Li4LaSb3O8 (I4mm)

This crystal was modelled from LiBiO2 (P4/nmm) by replacing Bi by Y, then replacing Y by La, then replacing 75% of the La by Sb in an ordered pattern.

Method
The geometry is from HSE06 (VASP, 520 eV cutoff) under symmetry constraints. Values from r2SCAN (VASP) and the machine-learned potential SevenNet-0 follow a separate relaxation.

Computing times, on virtual CPUs of a shared Intel Xeon server
Method | k-points | One run
HSE06 (VASP) | 3×3×3 | 5.4 min on 16 CPUs
r2SCAN (VASP) | 5×5×5 | 4.6 min on 2 CPUs
TASK (VASP) | 5×5×5 | 12 min on 1 CPU
mBJ (VASP) | 5×5×5 | 9.3 min on 1 CPU
SevenNet-0 | n/a | under 1 s on 1 CPU
One run is the wall time to compute the 16-atom cell from scratch, at fixed geometry with those k-points, plus any analysis of its bands, orbitals and charges, which differs between methods. Semilocal runs correct the energies, forces and stresses of HSE06 (VASP) for a coarse k-mesh, and a single run's time leaves them out.

A machine-learned potential finds that this structure, once disturbed, distorts and gains at least 124 meV per atom. Spin-orbit coupling is left out of the properties listed below, though the crystal holds Sb. The HSE06 k-mesh is coarse, which can put its gap about 0.05 eV off.

Structure
data_Li4LaSb3O8
_symmetry_space_group_name_H-M 'I4mm'
_symmetry_Int_Tables_number 107
_cell_length_a 4.784
_cell_length_b 4.784
_cell_length_c 19.283
_cell_angle_alpha 90
_cell_angle_beta 90
_cell_angle_gamma 90
loop_
_atom_site_label
_atom_site_fract_x
_atom_site_fract_y
_atom_site_fract_z
Li1 0.2462 0.2462 0.2481
O1 0 0 0.7993
O2 0 0 0.2925
O3 0 0.5 0.199
O4 0 0 0.1027
O5 0 0 0.5994
O6 0 0.5 0.4061
Sb1 0 0 0.899
La1 0 0 0.4038
Sb2 0 0.5 0.1002

Properties
Method | Band gap (eV) | Formation energy (eV/atom) | Volume per atom (Å³) | Harmonic-mean electron mass (m_e)
HSE06 | 0.98 | −1.789 | 13.79 | 0.239
r2SCAN | 0.56 | −1.939 | 13.52 | 0.227
SevenNet-0 | n/a | −1.802 | 13.84 | n/a

In HSE06 the gap is direct in this ordered cell. PBEsol in the program VASP disagrees on the band gap, giving 0.23 eV.

Stability
At 0 K, SevenNet-0 finds it unstable, with imaginary vibration at the zone centre (down to 404i cm⁻¹).